Magnetic moments of KCo4F13 (I-4)

The starting structure is that of KSb4F13 (I-4), with Sb replaced by Co.

Method
VASP relaxed the atoms and the lattice in PBE+U, with PBE PAW potentials (F, K_sv, Co), a 520 eV cutoff, Gaussian smearing of 0.05 eV, U = 3.32 eV on Co d and 5×5×5 k-points along the computed cell's own vectors. r2SCAN was run once at that geometry, with no U, from the same starting spins. The spins are collinear and spin–orbit coupling is left out, so no moment has an orbital part. An atom's moment is the part within a sphere round it, so the atoms' moments needn't add up to the cell's. In a test, such moments on V to Ni lay typically 0.2 to 0.4 μB from measured ordered moments. In a test, a search of spin orders like the one below ended with antiparallel spins for three in four known antiferromagnets, and with parallel ones for seven in eight ferromagnets.

Computing times, on virtual CPUs of a shared server
Method | k-points | Work | Runs | Total CPU time
PBE+U (VASP) | 5×5×5 | 1 cell of 18 atoms, relaxed | 32 | 48 h
r2SCAN (VASP) | 5×5×5 | 1 cell of 18 atoms, fixed geometry | 1 | 2.9 h
A total includes any relaxation, mostly from another method's geometry, and further runs for band edges, spin states, other properties or references, whose cells and meshes can differ.

A machine-learned potential finds that the relaxed structure, once disturbed, distorts and gains about 89 meV per atom or more. The atoms moved far, or the cell changed much in shape, as it relaxed. So its bonds may not be those of the starting structure. The PBE+U formation energy is against the pure elements, each relaxed by the same method but with no U on Co. It includes the fitted corrections of Wang et al. (2021) that the Materials Project uses: −0.462 eV for each F and −1.638 eV for each Co. In a test on known compounds, such values lay typically 0.05 eV per atom from measured enthalpies, and over 0.18 in one case of ten. It doesn't show whether the crystal is stable against other compounds.

Structure
The crystal is tetragonal (I-4). Its 18-atom cell in extended XYZ format, in Å:
18
Lattice="-4.703 4.703 2.502 4.703 -4.703 2.502 4.703 4.703 -2.502" pbc="T T T"
F 2.45 -0.99 1.584
F 0.99 2.45 3.42
F 3.713 2.254 0.918
F 2.254 5.693 -0.918
F 3.559 -3.387 1.91
F 4.703 0 1.251
F 0.812 6.303 1.445
F -1.6 5.515 1.057
F 1.6 3.891 1.057
F -0.812 3.103 1.445
F 1.144 8.09 -0.592
F 1.316 1.144 0.592
F 3.387 3.559 3.094
K 0 0 2.502
Co 4.408 2.001 2.509
Co -2.001 4.408 2.495
Co 6.704 0.295 -0.007
Co 0.295 2.702 0.007

Spin moments in μB, in the same order of atoms:
PBE+U: −0.27 0.27 0.27 −0.27 −0.04 0.00 0.07 −0.07 −0.07 0.07 −0.04 0.04 0.04 0.00 3.19 −3.19 −3.19 3.19
r2SCAN: −0.29 0.29 0.29 −0.29 −0.05 0.00 0.08 −0.08 −0.08 0.08 −0.05 0.05 0.05 0.00 3.15 −3.15 −3.15 3.15

Results
Net spin moment of the 18-atom cell: PBE+U gives 0.00 μB, r2SCAN gives 0.00 μB
Formation energy: PBE+U gives −2.181 eV/atom
Volume: PBE+U gives 12.30 Å³ per atom

In PBE+U the state given has antiparallel spins that cancel, and a gap at the computed k-points. Its spins started with sizes of 4 μB on Co. The crystal was first relaxed from a start with parallel spins, and two other patterns of signs were then tried at that geometry. The lower lay 82 meV per atom of Co below the first state, so it was relaxed in its turn and is the one given. The first had parallel spins, with a net moment of 16.00 μB for this cell. An order that wasn't tried may lie lower. The same was done from low starting moments on Co, which ended 77 meV per atom higher, with up to 2.0 μB on Co. The relaxation kept the symmetry of the atoms and their starting spins. Any distortions of under 0.02 Å were then averaged out.